Sr2PtNiO6 (R-3)

The starting structure is a calculated one from the Open Quantum Materials Database.

Structure relaxed by r2SCAN in our DFT code. Also run on that structure: the hybrid HSE06 (our DFT code). Relaxed separately: PBEsol (our DFT code) and the machine-learned potential PET-OMAD-S.

Computing times, on virtual CPUs of a shared AMD EPYC server
Method | k-points | One run
r2SCAN (our DFT code) | 7×7×7 | 50 s on 1 CPU
r2SCAN (VASP) | 7×7×7 | not given
PBEsol (our DFT code) | 7×7×7 | 31 s on 1 CPU
r2SCAN (our DFT code, second run) | 7×7×7 | 29 s on 1 CPU
HSE06 (our DFT code) | 7×7×7 | 1.8 min on 6 CPUs
HSEsol (our DFT code) | 7×7×7 | 51 s on 6 CPUs
PET-OMAD-S | n/a | under 1 s on 1 CPU
PBEsol+DMFT (w2dynamics) | 8×8×8 | not given
One run is the wall time to compute the 10-atom cell from scratch, at fixed geometry with those k-points, plus any analysis of its bands, orbitals and charges, which differs between methods. DMFT's k-points and times are for primitive cells, which can have fewer atoms, and one run covers its bands and all the iterations of its loop.

The properties listed below are for a state with no moment on Ni. Spin-orbit coupling is left out of the properties listed below, though the crystal holds Pt.

The crystal is trigonal, R-3 (No. 148, hexagonal axes), with a = 5.563 Å, c = 13.074 Å. Its sites are O 18f (0.2266, 0.3255, 0.0817); Ni 3a (0, 0, 0); Sr 6c (0, 0, 0.2494); Pt 3b (0, 0, 1/2).

Property | Method and value
Band gap (eV) | r2SCAN gives 0.11, HSE06 gives 0.71, PBEsol gives 0.04
Formation energy (eV/atom) | r2SCAN gives −1.711, PBEsol gives −1.587
Volume per atom (Å³) | r2SCAN gives 11.68, PBEsol gives 11.56, PET-OMAD-S gives 11.54
Bulk modulus (GPa) | PBEsol gives 166
Shear modulus (GPa) | PBEsol gives 51
Debye temperature from elasticity (K) | PBEsol gives 386
Highest phonon at Γ (cm⁻¹) | PBEsol gives 599, PET-OMAD-S gives 584

Dynamical mean-field theory (PBEsol+DMFT in w2dynamics; U = 8.9 eV and J = 0.93 eV on Ni d; a static U of 8 eV on O p) describes the paramagnet at 600 K. Such results depend on U and J, and some true Mott insulators stay metals. The paramagnet is a semimetal, or has a gap too narrow to survive at this temperature. It has no large unscreened d moment.

At 0 K, PBEsol finds no imaginary vibration at the zone centre, though PET-OMAD-S finds it unstable against strain.